Relaxed structures: SnGeSi2O8

One point defect at a time was put into SnGeSi2O8: O vacancy (next to 1 O, 2 Si and 1 Sn); O vacancy (next to 1 Ge, 1 Si and 1 Sn); Si vacancy. The perfect cell has 24 atoms. Its lattice was held, and the atoms relaxed.

A neutral O vacancy (next to 1 O, 2 Si and 1 Sn) in SnGeSi2O8 (Cmmm), 24-atom cell, relaxed in PBEsol (VASP):
{"group": "Imm2", "cell": {"a": 6.146, "b": 11.506, "c": 6.3}, "sites": [["Ge", "4d", 0, 0.2441, 0.9922], ["O", "2a", 0, 0, 0.6213], ["O", "2b", 0, 0.5, 0.3204], ["O", "2b", 0, 0.5, 0.6743], ["O", "4d", 0, 0.2522, 0.3117], ["O", "4d", 0, 0.2538, 0.6863], ["O", "8e", 0.2076, 0.1271, 0.991], ["O", "8e", 0.2109, 0.3651, 0.9931], ["Si", "4d", 0, 0.1377, 0.5142], ["Si", "4d", 0, 0.3753, 0.4927], ["Sn", "2a", 0, 0, 0.1276], ["Sn", "2b", 0, 0.5, 0.0012]]}

A neutral O vacancy (next to 1 Ge, 1 Si and 1 Sn) in SnGeSi2O8 (Cmmm), 24-atom cell, relaxed in PBEsol (VASP):
23
Lattice="6.1463 0 0 0 -6.3005 0 3.0732 3.1502 -5.753" pbc="T T T"
O 6.241 -2.051 -5.726
O 6.241 2.051 -5.726
Sn 8.913 -3.15 -5.566
O 4.387 -3.15 -4.274
Si 6.031 -3.15 -4.295
Si 3.1 0 -4.292
O 4.883 0 -4.218
O 7.46 0 -4.221
Ge 3.03 -3.15 -2.953
O 6.24 -4.306 -2.934
O 6.24 -1.995 -2.934
O 3.054 -1.169 -2.884
O 3.054 1.169 -2.884
Ge 6.201 0 -2.833
O 4.377 -3.15 -1.584
O 4.84 0 -1.561
O 1.792 -3.15 -1.521
Si 6.162 -3.15 -1.479
Si 3.024 0 -1.496
O 1.249 0 -1.415
O 0.003 -4.256 -0.004
Sn 3.109 -3.15 -0.008
O 0.003 -2.045 -0.004

A neutral Si vacancy in SnGeSi2O8 (Cmmm), 24-atom cell, spin-polarized, relaxed in PBEsol (VASP):
23
Lattice="6.1463 0 0 0 -6.3005 0 3.0732 3.1502 -5.753" pbc="T T T"
Sn 3.073 -3.15 -5.701
O 3.073 -1.1 -5.718
Sn 6.146 0 -5.738
O 3.073 1.1 -5.718
Si 3.073 0 -4.293
O 4.375 -3.15 -4.161
O 7.918 -3.15 -4.161
O 4.871 0 -4.215
O 7.422 0 -4.215
Ge 3.073 -3.15 -2.888
O 3.073 -1.165 -2.926
Ge 6.146 0 -2.867
O 3.073 1.165 -2.926
O 6.146 -4.407 -2.65
O 6.146 -1.893 -2.65
Si 3.073 0 -1.553
O 1.774 -3.15 -1.526
O 4.373 -3.15 -1.526
O 1.285 0 -1.533
O 4.861 0 -1.533
Si 6.146 -3.15 -1.439
O 3.073 -5.158 -0.288
O 3.073 -1.142 -0.288
